NaLuVO4 (Pbcm)

The starting structure is that of NaGdTiO4 (Pbcm), with Ti replaced by V, and Gd replaced by Lu.

Method
VASP relaxed the atoms and the lattice in PBE+U, with PBE PAW potentials (O, Na_pv, V_pv, Lu_3), a 520 eV cutoff, Gaussian smearing of 0.05 eV, U = 3.25 eV on V d and 2×4×4 k-points along the computed cell's own vectors. r2SCAN was run once at that geometry, with no U, from the same starting spins. The spins are collinear and spin–orbit coupling is left out, so no moment has an orbital part. An atom's moment is the part within a sphere round it, so the atoms' moments needn't add up to the cell's. In a test, such moments on V to Ni lay typically 0.2 to 0.4 μB from measured ordered moments. In a test, a search of spin orders like the one below ended with antiparallel spins for three in four known antiferromagnets, and with parallel ones for seven in eight ferromagnets.

Computing times, on virtual CPUs of a shared Intel Xeon server
Method | k-points | Work | Runs | Total CPU time
PBE+U (VASP) | 2×4×4 | 1 cell of 28 atoms, relaxed | 6 | 4.7 h
r2SCAN (VASP) | 2×4×4 | 1 cell of 28 atoms, fixed geometry | 1 | 90 min
A total includes any relaxation, mostly from another method's geometry, and further runs for band edges, spin states, other properties or references, whose cells and meshes can differ.

A machine-learned potential finds that the relaxed structure, once disturbed, distorts and gains about 13 meV per atom or more. With the Lu_3 pseudopotential, Lu's bonds to O and F come out up to about 1% shorter than in all-electron runs with the same functional, and volumes up to 4% smaller. The PBE+U formation energy is against the pure elements, each relaxed by the same method but with no U on V. It includes the fitted corrections of Wang et al. (2021) that the Materials Project uses: −0.687 eV for each O and −1.700 eV for each V. In a test on known compounds, such values lay typically 0.05 eV per atom from measured enthalpies, and over 0.18 in one case of ten. It doesn't show whether the crystal is stable against other compounds.

Structure
The crystal is orthorhombic (Pbcm). Its 28-atom cell in extended XYZ format, in Å:
28
Lattice="11.6834 0 0 0 5.483 0 0 0 5.3535" pbc="T T T"
O 9.376 4.112 0
O 2.308 1.371 2.677
O 2.308 1.371 0
O 9.376 4.112 2.677
O 2.863 4.112 0
O 8.82 1.371 2.677
O 8.82 1.371 0
O 2.863 4.112 2.677
O 10.933 0.452 4.015
O 0.751 3.193 4.015
O 0.751 5.031 1.338
O 10.933 2.29 1.338
O 7.023 5.119 4.015
O 4.661 2.377 4.015
O 4.661 0.364 1.338
O 7.023 3.106 1.338
Na 4.727 5.419 4.015
Na 6.956 2.678 4.015
Na 6.956 0.064 1.338
Na 4.727 2.805 1.338
V 8.726 5.42 4.015
V 2.957 2.679 4.015
V 2.957 0.063 1.338
V 8.726 2.804 1.338
Lu 1.268 5.313 4.015
Lu 10.415 2.571 4.015
Lu 10.415 0.17 1.338
Lu 1.268 2.912 1.338

Spin moments in μB, in the same order of atoms:
PBE+U: 0.00 0.00 0.00 0.00 0.00 0.00 0.00 0.00 0.00 0.00 0.00 0.00 −0.07 −0.07 0.07 0.07 0.00 0.00 0.00 0.00 1.00 1.00 −1.00 −1.00 0.00 0.00 0.00 0.00
r2SCAN: 0.00 0.00 0.00 0.00 0.00 0.00 0.00 0.00 −0.01 −0.01 0.01 0.01 −0.08 −0.08 0.08 0.08 0.00 0.00 0.00 0.00 0.95 0.95 −0.95 −0.95 0.00 0.00 0.00 0.00

Results
Net spin moment of the 28-atom cell: PBE+U gives 0.00 μB, r2SCAN gives 0.00 μB
Formation energy: PBE+U gives −2.980 eV/atom
Volume: PBE+U gives 12.25 Å³ per atom

In PBE+U the state given has antiparallel spins that cancel, and a gap at the computed k-points. Its spins started with sizes of 3 μB on V. The crystal was first relaxed from a start with parallel spins, and two other patterns of signs were then tried at that geometry. The lower lay 36 meV per atom of V below the first state, so it was relaxed in its turn and is the one given. The first had parallel spins, with a net moment of 4.00 μB for this cell. An order that wasn't tried may lie lower. The relaxation kept the symmetry of the atoms and their starting spins. Any distortions of under 0.02 Å were then averaged out.